Computed properties of RuCoNi (Cm)

The starting structure is that of Ni (Fm-3m), with 1/3 of the Ni replaced by Co and 1/3 of the Ni replaced by Ru in one ordered arrangement.

Method
PBEsol: plane-wave DFT (VASP), gave the structure
SevenNet-0: machine-learned potential, relaxed for itself
revTPSS: meta-GGA DFT (VASP), relaxed for itself

Computing times, on virtual CPUs of a shared server
Method | k-points | One run
PBEsol (VASP) | 15×8×15 | 3.6 min on 16 CPUs
revTPSS (VASP) | 15×8×15 | 12 min on 16 CPUs
SevenNet-0 | n/a | under 1 s on 1 CPU
One run is the wall time to compute the 6-atom cell from scratch, at fixed geometry with those k-points, plus any analysis of its bands, orbitals and charges, which differs between methods.

The density of states is a broadened average over interpolated bands, and can be 20% or more from the value at the Fermi level itself. The spins were started parallel, and another order may lie lower.

Structure
The crystal is monoclinic (Cm). Its primitive cell in extended XYZ format, in Å:
6
Lattice="-2.5452 0 0 0 -5.055 0.001 1.2726 1.2335 5.3434" pbc="T T T"
Co -1.273 1.214 5.333
Co 0 0.005 3.589
Ni -1.273 -3.821 1.766
Ni -1.273 -1.288 5.331
Ru 0 -2.564 3.579
Ru -1.273 -1.25 1.779

Stability
At 0 K, SevenNet-0 finds no imaginary vibration in a supercell of 48 atoms. In PBEsol it is unstable against its elements.

Properties
Property | Method and value
Formation energy (eV/atom) | PBEsol gives 0.148, SevenNet-0 gives 0.120
Spin moment per atom (μB) | PBEsol gives 0.58, revTPSS gives 0.66
Volume per atom (Å³) | PBEsol gives 11.46, SevenNet-0 gives 11.95, revTPSS gives 11.58
Bulk modulus (GPa) | SevenNet-0 gives 227
Density of states at E_F (states/eV per atom) | PBEsol gives 1.30, revTPSS gives 1.22

It has no band gap in PBEsol, and the states at the Fermi level are mainly Co d, Ru d and Ni d. In Quantum ESPRESSO, PBEsol gives a spin moment per atom of 0.64 μB.